Trigonal Ta4VC5 from first principles

Ta4VC5 was built from Ta4WC5 (R-3m) by replacing W by Mo, then replacing Mo by V.

Method
VASP relaxed the cell in PBEsol, with PBE PAW potentials (C, V_sv, Ta_pv), a 520 eV cutoff, Gaussian smearing of 0.1 eV. A copy was also relaxed with the machine-learned potential SevenNet-l3i5.

Computing times, on virtual CPUs of a shared server
Method | k-points | One run
PBEsol (VASP) | 11×11×11 | 3.1 min on 6 CPUs
SCAN (VASP) | 11×11×11 | 8.4 min on 8 CPUs
SevenNet-l3i5 | n/a | 1 s on 1 CPU
One run is the wall time to compute the 10-atom cell from scratch, at fixed geometry with those k-points, plus any analysis of its bands, orbitals and charges, which differs between methods.

The density of states is a broadened average over interpolated bands, and can be 20% or more from the value at the Fermi level itself. The formation energy's elemental references include diamond-cubic C.

Structure
The crystal is trigonal, R-3m (No. 166, hexagonal axes), with a = 3.111 Å, c = 37.789 Å. Its sites are C 6c (0, 0, 0.4019), 3a (0, 0, 0), 6c (0, 0, 0.1969); Ta 6c (0, 0, 0.1030), 6c (0, 0, 0.2995); V 3b (0, 0, 1/2).

Stability
At 0 K, SevenNet-l3i5 finds no imaginary vibration in a supercell of 40 atoms.

Properties
Property | Method and value
Formation energy (eV/atom) | PBEsol gives −0.619, SevenNet-l3i5 gives −0.588
Volume per atom (Å³) | PBEsol gives 10.55, SevenNet-l3i5 gives 10.85
Bulk modulus (GPa) | SevenNet-l3i5 gives 319
Density of states at E_F (states/eV per atom) | PBEsol gives 0.38

It has no band gap in PBEsol, and the states at the Fermi level are mainly Ta d and V d.